Monoclinic Ca4Bi4O8ICl3 from first principles

This crystal was built from CaBiO2I (Cmcm) by replacing 75% of the I by Br in an ordered pattern, then replacing Br by Cl.

Structure relaxed by HSE06 in the program VASP. Relaxed separately: r2SCAN (VASP) and the machine-learned potential MACE-MPA-0.

Computing times, on virtual CPUs of a shared Intel Xeon server
Method | k-points | One run
HSE06 (VASP) | 2×2×2 | 8.1 min on 16 CPUs
r2SCAN (VASP) | 4×3×3 | 5.8 min on 8 CPUs
r2SCAN0 (VASP) | 2×2×2 | 4.5 min on 16 CPUs
MACE-MPA-0 | n/a | under 1 s on 1 CPU
One run is the wall time to compute the 20-atom cell from scratch, at fixed geometry with those k-points, plus any analysis of its bands, orbitals and charges, which differs between methods. Semilocal runs correct the energies, forces and stresses of HSE06 (VASP) for a coarse k-mesh, and a single run's time leaves them out.

A machine-learned potential finds that this structure, once disturbed, distorts and gains at least 30 meV per atom. Spin-orbit coupling is left out of the properties listed below, though the crystal holds Bi and I. The formation energy's elemental references include the I2 molecule. The HSE06 k-mesh is coarse, which can put its gap about 0.1 eV off.

The crystal is monoclinic, Cm (No. 8), with a = 11.383 Å, b = 11.146 Å, c = 6.642 Å, β = 108.3°. Its sites are O 4b (0.4936, 0.3761, 0.995), 4b (0.4898, 0.1278, 0.989), 4b (0.2593, 0.3746, 0.000), 4b (0.2592, 0.1242, 0.017); Ca 4b (0.0991, 0.2448, 0.822), 2a (0.1548, 0, 0.192), 2a (0.6517, 0, 0.156); Cl 4b (0.2233, 0.2405, 0.481), 2a (0.0243, 0, 0.526); I 2a (0.5185, 0, 0.516); Bi 4b (0.4085, 0.2515, 0.167), 2a (0.3385, 0, 0.838), 2a (0.8465, 0, 0.829).

At 0 K, MACE-MPA-0 finds a vibration that is very soft or unstable.

Property | HSE06 | r2SCAN | MACE-MPA-0
Band gap (eV) | 4.40 | 3.73 | n/a
Formation energy (eV/atom) | −2.009 | −2.174 | −2.112
Volume per atom (Å³) | 20.00 | 19.81 | 21.02
Harmonic-mean electron mass (m_e) | n/a | 0.755 | n/a
Harmonic-mean hole mass (m_e) | n/a | 1.66 | n/a

In HSE06 the gap is indirect; the valence edge is mainly O p and Bi s. TM in the program VASP has no result, as it failed a test of convergence.